Relaxed structures: W3Ag

In W3Ag, every Ag atom was replaced by Ru or Rh. Each began in the structure of W3Ag, and the atoms and the lattice relaxed within its symmetry.

W3Ag (Pm-3m), relaxed in AM05 (VASP):
{"group": "Pm-3m", "cell": {"a": 3.951}, "sites": [["Ag", "1a", 0, 0, 0], ["W", "3c", 0, 0.5, 0.5]]}

W3Ag (Pm-3m), relaxed in MS0 (VASP):
{"group": "Pm-3m", "cell": {"a": 3.966}, "sites": [["Ag", "1a", 0, 0, 0], ["W", "3c", 0, 0.5, 0.5]]}

W3Ag (Pm-3m), relaxed in SCAN (VASP):
{"group": "Pm-3m", "cell": {"a": 3.954}, "sites": [["Ag", "1a", 0, 0, 0], ["W", "3c", 0, 0.5, 0.5]]}

W3Ru (Pm-3m), relaxed in r2SCAN (our DFT code):
{"group": "Pm-3m", "cell": {"a": 3.953}, "sites": [["Ru", "1a", 0, 0, 0], ["W", "3c", 0, 0.5, 0.5]]}

W3Ru (Pm-3m), relaxed in AM05 (VASP):
{"group": "Pm-3m", "cell": {"a": 3.916}, "sites": [["Ru", "1a", 0, 0, 0], ["W", "3c", 0, 0.5, 0.5]]}

W3Ru (Pm-3m), relaxed in MS0 (VASP):
{"group": "Pm-3m", "cell": {"a": 3.933}, "sites": [["Ru", "1a", 0, 0, 0], ["W", "3c", 0, 0.5, 0.5]]}

W3Ru (Pm-3m), relaxed in SCAN (VASP):
{"group": "Pm-3m", "cell": {"a": 3.914}, "sites": [["Ru", "1a", 0, 0, 0], ["W", "3c", 0, 0.5, 0.5]]}

W3Rh (Pm-3m), relaxed in PBEsol (our DFT code):
{"group": "Pm-3m", "cell": {"a": 3.929}, "sites": [["Rh", "1a", 0, 0, 0], ["W", "3c", 0, 0.5, 0.5]]}

W3Rh (Pm-3m), relaxed in AM05 (VASP):
{"group": "Pm-3m", "cell": {"a": 3.911}, "sites": [["Rh", "1a", 0, 0, 0], ["W", "3c", 0, 0.5, 0.5]]}

W3Rh (Pm-3m), relaxed in MS0 (VASP):
{"group": "Pm-3m", "cell": {"a": 3.927}, "sites": [["Rh", "1a", 0, 0, 0], ["W", "3c", 0, 0.5, 0.5]]}

W3Rh (Pm-3m), relaxed in SCAN (VASP):
{"group": "Pm-3m", "cell": {"a": 3.911}, "sites": [["Rh", "1a", 0, 0, 0], ["W", "3c", 0, 0.5, 0.5]]}

W3Rh (Pm-3m), held on the lattice of W3Ag, relaxed in r2SCAN (our DFT code):
{"group": "Pm-3m", "cell": {"a": 3.99}, "sites": [["Rh", "1a", 0, 0, 0], ["W", "3c", 0, 0.5, 0.5]]}

W3Rh (Pm-3m), held on the lattice of W3Ag, relaxed in PBEsol (our DFT code):
{"group": "Pm-3m", "cell": {"a": 3.969}, "sites": [["Rh", "1a", 0, 0, 0], ["W", "3c", 0, 0.5, 0.5]]}

W3Rh (Pm-3m), held on the lattice of W3Ag, relaxed in AM05 (VASP):
{"group": "Pm-3m", "cell": {"a": 3.951}, "sites": [["Rh", "1a", 0, 0, 0], ["W", "3c", 0, 0.5, 0.5]]}

W3Rh (Pm-3m), held on the lattice of W3Ag, relaxed in MS0 (VASP):
{"group": "Pm-3m", "cell": {"a": 3.966}, "sites": [["Rh", "1a", 0, 0, 0], ["W", "3c", 0, 0.5, 0.5]]}

W3Rh (Pm-3m), held on the lattice of W3Ag, relaxed in SCAN (VASP):
{"group": "Pm-3m", "cell": {"a": 3.954}, "sites": [["Rh", "1a", 0, 0, 0], ["W", "3c", 0, 0.5, 0.5]]}
